Relaxed structures: Bi2Te

Hydrostatic pressure was applied to Bi2Te. The atoms and the lattice relaxed at each pressure.

Bi2Te (P4/nmm), unstable to distortion according to a learned potential, relaxed in PBE+D3(BJ) (VASP):
{"group": "P4/nmm", "origin": 2, "cell": {"a": 3.904, "c": 11.811}, "sites": [["Bi", "2c", 0.25, 0.25, 0.264], ["Bi", "2c", 0.25, 0.25, 0.923], ["Te", "2c", 0.25, 0.25, 0.601]]}

Bi2Te (P4/nmm), at 0.5 GPa, relaxed in PBE+D3(BJ) (VASP):
{"group": "P4/nmm", "origin": 2, "cell": {"a": 3.893, "c": 11.743}, "sites": [["Bi", "2c", 0.25, 0.25, 0.2637], ["Bi", "2c", 0.25, 0.25, 0.9223], ["Te", "2c", 0.25, 0.25, 0.5998]]}

Bi2Te (P4/nmm), at 1 GPa, relaxed in PBE+D3(BJ) (VASP):
{"group": "P4/nmm", "origin": 2, "cell": {"a": 3.883, "c": 11.681}, "sites": [["Bi", "2c", 0.25, 0.25, 0.2633], ["Bi", "2c", 0.25, 0.25, 0.9217], ["Te", "2c", 0.25, 0.25, 0.5987]]}

Bi2Te (P4/nmm), at 1.5 GPa, relaxed in PBE+D3(BJ) (VASP):
{"group": "P4/nmm", "origin": 2, "cell": {"a": 3.873, "c": 11.625}, "sites": [["Bi", "2c", 0.25, 0.25, 0.2631], ["Bi", "2c", 0.25, 0.25, 0.9212], ["Te", "2c", 0.25, 0.25, 0.5978]]}

Bi2Te (P4/nmm), at 2 GPa, relaxed in PBE+D3(BJ) (VASP):
{"group": "P4/nmm", "origin": 2, "cell": {"a": 3.864, "c": 11.576}, "sites": [["Bi", "2c", 0.25, 0.25, 0.2628], ["Bi", "2c", 0.25, 0.25, 0.9208], ["Te", "2c", 0.25, 0.25, 0.5968]]}
